Crystal record: GdFe2Ga9 (P6/mmm)

The starting structure is that of SrNi2Al9 (P6/mmm), with Sr replaced by Gd, Al replaced by Ga, and Ni replaced by Fe.

Method
VASP relaxed the atoms and the lattice in PBE+U, with PBE PAW potentials (Fe_pv, Ga_d, Gd), a 520 eV cutoff, Gaussian smearing of 0.1 eV, U = 6 eV on Gd f and 4×4×7 k-points along the computed cell's own vectors. The spins are collinear and spin–orbit coupling is left out, so no moment has an orbital part. An atom's moment is the part within a sphere round it, so the atoms' moments needn't add up to the cell's. In a test, a search of spin orders like the one below ended with antiparallel spins for three in four known antiferromagnets, and with parallel ones for seven in eight ferromagnets.

Computing times, on virtual CPUs of a shared server
Method | k-points | Work | Runs | Total CPU time
PBE+U (VASP) | 4×4×7 | 1 cell of 12 atoms, relaxed | 6 | 17 h
A total includes any relaxation, mostly from another method's geometry, and further runs for band edges, spin states, other properties or references, whose cells and meshes can differ.

A machine-learned potential finds that the relaxed structure, once disturbed, distorts and gains about 6 meV per atom or more. The PBE+U formation energy is against the pure elements, each relaxed by the same method, and has no fitted corrections. In a test on known compounds, such values lay typically 0.05 eV per atom from measured enthalpies, and over 0.18 in one case of ten. It doesn't show whether the crystal is stable against other compounds.

Structure
The crystal is hexagonal (P6/mmm). Its 12-atom cell in fractional coordinates:
a, b, c = 8.035, 8.035, 3.678 Å; α, β, γ = 90°, 90°, 120°
Fe 0.3333 0.6667 0
Fe 0.6667 0.3333 0
Ga 0.5 0 0
Ga 0 0.5 0
Ga 0.5 0.5 0
Ga 0.2033 0.4065 0.5
Ga 0.5935 0.7967 0.5
Ga 0.2033 0.7967 0.5
Ga 0.7967 0.5935 0.5
Ga 0.7967 0.2033 0.5
Ga 0.4065 0.2033 0.5
Gd 0 0 0

Spin moments in μB, in the same order of atoms:
PBE+U: 0.02 0.02 0.00 0.00 0.00 −0.01 −0.01 −0.01 −0.01 −0.01 −0.01 6.99

Results
Property | Method and value
Net spin moment of the 12-atom cell | PBE+U gives 7.39 μB
Formation energy | PBE+U gives −0.217 eV/atom
Volume | PBE+U gives 17.14 Å³ per atom

In PBE+U the state given has parallel spins, and no gap or one of under 0.1 eV. Its spins started with sizes of 3 μB on Fe and 7 μB on Gd. The crystal was first relaxed from a start with the spin of Gd opposed to those of the 3d metals, and two other patterns of signs were then tried at that geometry. The first state is the one given. The nearest other had antiparallel spins that cancel, and lay 19 meV per atom of Gd above it. An order that wasn't tried may lie lower. The relaxation kept the symmetry of the atoms and their starting spins. Any distortions of under 0.02 Å were then averaged out.